Relaxed structures: SnGe2Si3N8

Biaxial strain was applied to SnGe2Si3N8 in the (001) plane. Positive strain is tensile. Indices refer to the conventional cell of the ordered crystal (Pm). The atoms and the rest of the lattice relaxed, so that the only stress is the imposed one.

SnGe2Si3N8 (Pm), -2.4% biaxial strain in the (001) plane, relaxed in PBEsol (VASP):
{"group": "Pm", "cell": {"a": 7.665, "b": 2.971, "c": 8.052, "beta": 118.18}, "sites": [["Ge", "1a", 0.2482, 0, 0.4358], ["Ge", "1b", 0.7576, 0.5, 0.5847], ["N", "1a", 0.2497, 0, 0.989], ["N", "1a", 0.3469, 0, 0.6931], ["N", "1a", 0.7057, 0, 0.687], ["N", "1a", 0.9747, 0, 0.2843], ["N", "1b", 0.0277, 0.5, 0.6663], ["N", "1b", 0.343, 0.5, 0.3801], ["N", "1b", 0.6719, 0.5, 0.9782], ["N", "1b", 0.6842, 0.5, 0.3299], ["Si", "1a", 0.1584, 0, 0.7514], ["Si", "1a", 0.6008, 0, 0.838], ["Si", "1b", 0.8378, 0.5, 0.2267], ["Sn", "1b", 0.3934, 0.5, 0.1555]]}

SnGe2Si3N8 (Pm), -1.2% biaxial strain in the (001) plane, relaxed in PBEsol (VASP):
{"group": "Pm", "cell": {"a": 7.759, "b": 3.007, "c": 8.029, "beta": 118.7}, "sites": [["Ge", "1a", 0.2434, 0, 0.4302], ["Ge", "1b", 0.7635, 0.5, 0.5902], ["N", "1a", 0.2589, 0, 0.991], ["N", "1a", 0.3455, 0, 0.69], ["N", "1a", 0.7058, 0, 0.687], ["N", "1a", 0.9702, 0, 0.2847], ["N", "1b", 0.0311, 0.5, 0.6708], ["N", "1b", 0.334, 0.5, 0.3742], ["N", "1b", 0.6699, 0.5, 0.9763], ["N", "1b", 0.6856, 0.5, 0.3328], ["Si", "1a", 0.1615, 0, 0.7514], ["Si", "1a", 0.5988, 0, 0.8362], ["Si", "1b", 0.8355, 0.5, 0.2273], ["Sn", "1b", 0.3964, 0.5, 0.1577]]}

SnGe2Si3N8 (Pm), +1.2% biaxial strain in the (001) plane, relaxed in PBEsol (VASP):
{"group": "Pm", "cell": {"a": 7.948, "b": 3.08, "c": 7.985, "beta": 119.82}, "sites": [["Ge", "1a", 0.2329, 0, 0.4188], ["Ge", "1b", 0.7744, 0.5, 0.601], ["N", "1a", 0.2778, 0, 0.9953], ["N", "1a", 0.3431, 0, 0.6841], ["N", "1a", 0.7074, 0, 0.688], ["N", "1a", 0.9617, 0, 0.286], ["N", "1b", 0.038, 0.5, 0.6795], ["N", "1b", 0.3143, 0.5, 0.3604], ["N", "1b", 0.6666, 0.5, 0.9727], ["N", "1b", 0.6883, 0.5, 0.3384], ["Si", "1a", 0.1675, 0, 0.7516], ["Si", "1a", 0.5958, 0, 0.8329], ["Si", "1b", 0.8308, 0.5, 0.2285], ["Sn", "1b", 0.4012, 0.5, 0.1627]]}

SnGe2Si3N8 (Pm), +2.4% biaxial strain in the (001) plane, relaxed in PBEsol (VASP):
{"group": "Pm", "cell": {"a": 7.953, "b": 3.117, "c": 7.96, "beta": 119.29}, "sites": [["Ge", "1a", 0.2269, 0, 0.8142], ["Ge", "1b", 0.7799, 0.5, 0.1733], ["N", "1a", 0.2882, 0, 0.2903], ["N", "1a", 0.3419, 0, 0.661], ["N", "1a", 0.7091, 0, 0.0198], ["N", "1a", 0.9576, 0, 0.6709], ["N", "1b", 0.0417, 0.5, 0.3578], ["N", "1b", 0.3031, 0.5, 0.9513], ["N", "1b", 0.6651, 0.5, 0.6943], ["N", "1b", 0.6896, 0.5, 0.3483], ["Si", "1a", 0.1706, 0, 0.4186], ["Si", "1a", 0.5946, 0, 0.7632], ["Si", "1b", 0.8284, 0.5, 0.5993], ["Sn", "1b", 0.4033, 0.5, 0.2377]]}

SnGe2Si3N8 (Pm), +2.4% biaxial strain in the (001) plane, other dimensions held, relaxed in PBEsol (VASP):
{"group": "Pm", "cell": {"a": 8.042, "b": 3.117, "c": 8.054, "beta": 119.84}, "sites": [["Ge", "1a", 0.2271, 0, 0.4159], ["Ge", "1b", 0.7782, 0.5, 0.6029], ["N", "1a", 0.2923, 0, 0.9986], ["N", "1a", 0.3419, 0, 0.6816], ["N", "1a", 0.7067, 0, 0.6859], ["N", "1a", 0.9573, 0, 0.2855], ["N", "1b", 0.0419, 0.5, 0.687], ["N", "1b", 0.3033, 0.5, 0.3535], ["N", "1b", 0.6662, 0.5, 0.9701], ["N", "1b", 0.6889, 0.5, 0.34], ["Si", "1a", 0.1719, 0, 0.7556], ["Si", "1a", 0.5946, 0, 0.8303], ["Si", "1b", 0.8271, 0.5, 0.2263], ["Sn", "1b", 0.4026, 0.5, 0.1669]]}
